Relaxed structures: Ag8In3

Films of Ag8In3 with (110) faces were cut to different thicknesses. Each has the bulk's composition, and bare surfaces. Indices refer to the conventional cell of the ordered crystal (C2/m). The in-plane lattice was held at the bulk's, and all atoms relaxed.

Ag8In3 (C2/m), relaxed in r2SCAN+D3(BJ)-ATM:
{"group": "C2/m", "cell": {"a": 9.325, "b": 4.168, "c": 10.677, "beta": 105.02}, "sites": [["Ag", "4i", 0.0467, 0.5, 0.8183], ["Ag", "4i", 0.1351, 0.5, 0.4534], ["Ag", "4i", 0.1787, 0, 0.2718], ["Ag", "4i", 0.2249, 0.5, 0.0887], ["In", "2a", 0, 0, 0], ["In", "4i", 0.0977, 0, 0.6414]]}

The (110) surface of Ag8In3 (C2/m), 3.7 Å film, relaxed in r2SCAN:
11
Lattice="10.7163 0.0094 0 -1.2113 4.9897 0 0 0 16.3684" pbc="T T F"
In 2.398 2.504 6.541
Ag 0.038 0.881 6.944
Ag 6.978 4.423 7.208
Ag 4.087 4.612 7.625
Ag 1.291 4.826 7.977
In 9.504 3.302 8.184
Ag 7 1.769 8.392
Ag 4.204 1.983 8.743
Ag 1.313 2.172 9.16
Ag 9.464 0.724 9.424
In 5.893 4.092 9.827

The (110) surface of Ag8In3 (C2/m), 3.7 Å film, relaxed in PBEsol:
11
Lattice="10.5879 0.016 0 -1.1936 4.939 0 0 0 16.3684" pbc="T T F"
In 2.371 2.477 6.567
Ag 0.031 0.879 6.956
Ag 6.9 4.397 7.211
Ag 4.038 4.569 7.631
Ag 1.275 4.769 7.974
In 9.392 3.275 8.184
Ag 6.921 1.766 8.394
Ag 4.157 1.966 8.737
Ag 1.296 2.138 9.157
Ag 9.359 0.716 9.412
In 5.824 4.057 9.801

The (110) surface of Ag8In3 (C2/m), 7.4 Å film, relaxed in r2SCAN:
22
Lattice="10.7163 0.0094 0 -1.2113 4.9897 0 0 0 20.0861" pbc="T T F"
Ag 4.114 0.17 6.713
In 2.153 2.484 6.771
In 9.845 2.122 7.436
Ag 0.171 4.785 7.36
Ag 8.066 4.415 7.841
Ag 6.963 1.794 7.958
In 5.197 4.103 7.997
Ag 4.043 1.77 8.89
Ag 2.187 4.147 9.498
Ag 1.258 1.491 9.697
Ag -0.708 3.758 9.948
Ag 8.997 1.14 10.138
Ag 7.032 3.408 10.389
Ag 6.102 0.752 10.588
Ag 4.246 3.128 11.196
In 3.093 0.796 12.089
Ag 1.327 3.105 12.128
Ag 0.223 0.483 12.245
Ag 8.118 0.113 12.726
In 9.161 2.786 12.65
In 6.136 2.415 13.315
Ag 4.175 4.729 13.373

The (110) surface of Ag8In3 (C2/m), 7.4 Å film, relaxed in PBEsol:
22
Lattice="10.5879 0.016 0 -1.1936 4.939 0 0 0 20.0861" pbc="T T F"
Ag 4.031 0.151 6.733
In 2.128 2.429 6.799
Ag 0.133 4.717 7.353
In 9.681 2.108 7.464
Ag 7.931 4.385 7.881
Ag 6.848 1.796 8.038
In 5.08 4.087 8.136
Ag 4.006 1.708 8.919
Ag 2.133 4.056 9.43
Ag 1.219 1.447 9.66
Ag -0.704 3.715 9.932
Ag 8.898 1.14 10.154
Ag 6.974 3.408 10.426
Ag 6.06 0.799 10.656
Ag 4.187 3.147 11.167
In 3.113 0.768 11.95
Ag 1.345 3.059 12.048
Ag 0.263 0.47 12.205
In 9.1 2.763 12.622
Ag 8.06 0.138 12.733
In 6.065 2.426 13.287
Ag 4.162 4.704 13.353

The (110) surface of Ag8In3 (C2/m), 11.2 Å film, relaxed in r2SCAN:
33
Lattice="10.7163 0.0094 0 -1.2113 4.9897 0 0 0 23.8038" pbc="T T F"
Ag 7.467 4.65 6.689
Ag 4.535 0.428 6.989
Ag 0.404 0.958 7.216
Ag 7.016 1.837 7.513
In 2.744 2.588 7.495
In 9.571 3.229 7.857
In 5.335 4.044 8.361
Ag 1.238 4.777 8.736
Ag 9.074 0.669 9.274
Ag 4.985 1.392 9.608
Ag 0.872 2.111 9.835
Ag 7.45 2.904 10.211
Ag 3.317 3.595 10.492
Ag -0.81 4.282 10.78
Ag 6.991 0.092 11.195
In 2.836 0.789 11.465
In 9.502 1.606 11.902
In 5.452 2.413 12.339
Ag 1.297 3.11 12.609
Ag 7.887 3.91 13.024
Ag 3.76 4.597 13.312
Ag 0.838 0.298 13.593
Ag 7.416 1.091 13.969
Ag 3.302 1.81 14.196
Ag 9.93 2.542 14.529
Ag 5.839 3.414 15.068
In 1.742 4.148 15.442
In 8.222 4.972 15.946
In 5.543 0.614 16.309
Ag 1.271 1.365 16.291
Ag 7.883 2.244 16.588
Ag 3.753 2.774 16.815
Ag -0.391 3.541 17.115

The (110) surface of Ag8In3 (C2/m), 11.2 Å film, relaxed in PBEsol:
33
Lattice="10.5879 0.016 0 -1.1936 4.939 0 0 0 23.8038" pbc="T T F"
Ag 7.374 4.608 6.723
Ag 4.501 0.402 7.036
Ag 0.392 0.957 7.269
Ag 6.935 1.823 7.554
In 2.728 2.545 7.572
In 9.445 3.214 7.936
In 5.297 4.01 8.43
Ag 1.232 4.727 8.766
Ag 8.971 0.651 9.296
Ag 4.918 1.376 9.628
Ag 0.859 2.082 9.859
Ag 7.367 2.866 10.23
Ag 3.274 3.557 10.516
Ag -0.792 4.239 10.803
Ag 6.91 0.1 11.204
In 2.8 0.778 11.477
In 9.389 1.596 11.902
In 5.391 2.397 12.327
Ag 1.28 3.075 12.6
Ag 7.789 3.875 13.001
Ag 3.723 4.557 13.288
Ag 0.824 0.309 13.574
Ag 7.332 1.093 13.945
Ag 3.273 1.8 14.176
Ag 9.807 2.541 14.507
Ag 5.765 3.388 15.038
In 1.7 4.104 15.374
In 8.139 4.916 15.868
In 5.463 0.63 16.232
Ag 1.256 1.353 16.25
Ag 7.799 2.218 16.535
Ag 3.69 2.773 16.768
Ag -0.377 3.506 17.081

The (110) surface of Ag8In3 (C2/m), 11.2 Å film, relaxed in r2SCAN+D3(BJ)-ATM:
33
Lattice="10.6729 0.0044 0 -1.2086 4.9631 0 0 0 23.8038" pbc="T T F"
Ag 7.434 4.625 6.695
Ag 4.52 0.435 6.996
Ag 0.406 0.966 7.225
Ag 6.993 1.83 7.527
In 2.737 2.583 7.517
In 9.531 3.219 7.888
In 5.316 4.027 8.38
Ag 1.237 4.76 8.751
Ag 9.043 0.655 9.281
Ag 4.963 1.381 9.615
Ag 0.867 2.1 9.845
Ag 7.423 2.881 10.219
Ag 3.303 3.572 10.503
Ag -0.804 4.262 10.791
Ag 6.967 0.09 11.195
In 2.826 0.786 11.473
In 9.463 1.593 11.902
In 5.427 2.395 12.331
Ag 1.286 3.091 12.608
Ag 7.848 3.882 13.013
Ag 3.741 4.572 13.301
Ag 0.83 0.3 13.584
Ag 7.386 1.081 13.958
Ag 3.29 1.799 14.189
Ag 9.883 2.53 14.523
Ag 5.807 3.383 15.053
In 1.728 4.117 15.424
In 8.186 4.929 15.916
In 5.516 0.598 16.287
Ag 1.26 1.351 16.277
Ag 7.846 2.215 16.579
Ag 3.733 2.746 16.807
Ag -0.39 3.519 17.109
